AsGa2Al5N8 (P-42m)

AsGa2Al5N8 was built from InGa2Al5N8 (P-42m; itself made from GaAl3N4 by substitution) by replacing In by As.

We optimised the atoms and lattice with plane-wave PBE in VASP, keeping the symmetry. We then ran SCAN (VASP) on the result. For comparison we relaxed it with the machine-learned potential PET-MAD-S 1.6.

Computing times, on virtual CPUs of a shared server
Method | k-points | One run
PBE (VASP) | 6×6×3 | 3.2 min on 1 CPU
SCAN (VASP) | 6×6×3 | 11 min on 1 CPU
PET-MAD-S 1.6 | n/a | under 1 s on 1 CPU
One run is the wall time to compute the 16-atom cell from scratch, at fixed geometry with those k-points, plus any analysis of its bands, orbitals and charges, which differs between methods.

A machine-learned potential finds that this structure, once disturbed, distorts and gains at least 23 meV per atom.

Tetragonal, P-42m (No. 111), with a = 4.515 Å, c = 9.059 Å
N 4n (0.259, 0.259, 0.623), 4n (0.233, 0.233, 0.144)
Al 4m (0, 1/2, 0.260), 1b (1/2, 1/2, 1/2)
Ga 1a (0, 0, 0), 1c (0, 0, 1/2)
As 1d (1/2, 1/2, 0)

Al has 4 N at 1.90 to 1.92 Å; Ga has 4 N at 1.98 to 1.99 Å; As has 4 N at 2.15 Å.

Property | PBE | PET-MAD-S 1.6 | SCAN
Band gap (eV) | 0.13 | n/a | 0.33
Formation energy (eV/atom) | −0.788 | −0.989 | n/a
Volume per atom (Å³) | 11.54 | 11.10 | n/a

The hybrid PBE0@PBE in the program GPAW has no result, as it needs a gap in the underlying bands, and they have none.

At 0 K, PET-MAD-S 1.6 finds it unstable, with imaginary vibration at the zone centre (down to 197i cm⁻¹).